Relaxed structures: WMo3S4Te4

In WMo3S4Te4, one Te atom in 12 (site 1 of 4) was replaced by Br, Sb or Bi. All runs used one cell of 36 atoms, in which the atoms and the lattice relaxed.

WMo3S4Te4 (P3m1), relaxed in rev-vdW-DF2 (VASP):
{"group": "P3m1", "cell": {"a": 3.344, "c": 26.54}, "sites": [["Mo", "1b", "1/3", "2/3", 0.3753], ["Mo", "1b", "1/3", "2/3", 0.8749], ["Mo", "1c", "2/3", "1/3", 0.6011], ["S", "1b", "1/3", "2/3", 0.2048], ["S", "1b", "1/3", "2/3", 0.5454], ["S", "1c", "2/3", "1/3", 0.3182], ["S", "1c", "2/3", "1/3", 0.4324], ["Te", "1b", "1/3", "2/3", 0.0763], ["Te", "1b", "1/3", "2/3", 0.6732], ["Te", "1c", "2/3", "1/3", 0.8036], ["Te", "1c", "2/3", "1/3", 0.9461], ["W", "1c", "2/3", "1/3", 0.1487]]}

Br substituting for Te (site 1 of 4) in WMo3S4Te4 (P3m1), 1 in 12, relaxed in rev-vdW-DF2 (VASP) (doubtful):
{"group": "P31m", "cell": {"a": 5.779, "c": 26.451}, "sites": [["Br", "1a", 0, 0, 0.0814], ["Mo", "1a", 0, 0, 0.3746], ["Mo", "1a", 0, 0, 0.876], ["Mo", "2b", "1/3", "2/3", 0.3746], ["Mo", "2b", "1/3", "2/3", 0.8764], ["Mo", "3c", 0, 0.6667, 0.6013], ["S", "1a", 0, 0, 0.2028], ["S", "1a", 0, 0, 0.5452], ["S", "2b", "1/3", "2/3", 0.2042], ["S", "2b", "1/3", "2/3", 0.5452], ["S", "3c", 0, 0.6666, 0.432], ["S", "3c", 0, 0.6667, 0.3173], ["Te", "1a", 0, 0, 0.6738], ["Te", "2b", "1/3", "2/3", 0.0733], ["Te", "2b", "1/3", "2/3", 0.6737], ["Te", "3c", 0, 0.6662, 0.8045], ["Te", "3c", 0, 0.668, 0.9479], ["W", "3c", 0, 0.6612, 0.1475]]}

Sb substituting for Te (site 1 of 4) in WMo3S4Te4 (P3m1), 1 in 12, relaxed in rev-vdW-DF2 (VASP) (doubtful):
{"group": "P31m", "cell": {"a": 5.804, "c": 26.344}, "sites": [["Mo", "1a", 0, 0, 0.375], ["Mo", "1a", 0, 0, 0.8753], ["Mo", "2b", "1/3", "2/3", 0.3749], ["Mo", "2b", "1/3", "2/3", 0.8749], ["Mo", "3c", 0, 0.6667, 0.6002], ["S", "1a", 0, 0, 0.2056], ["S", "1a", 0, 0, 0.5444], ["S", "2b", "1/3", "2/3", 0.2046], ["S", "2b", "1/3", "2/3", 0.5444], ["S", "3c", 0, 0.6666, 0.4323], ["S", "3c", 0, 0.6667, 0.3175], ["Sb", "1a", 0, 0, 0.0744], ["Te", "1a", 0, 0, 0.6729], ["Te", "2b", "1/3", "2/3", 0.0775], ["Te", "2b", "1/3", "2/3", 0.673], ["Te", "3c", 0, 0.6662, 0.9469], ["Te", "3c", 0, 0.6671, 0.8035], ["W", "3c", 0, 0.6704, 0.1508]]}
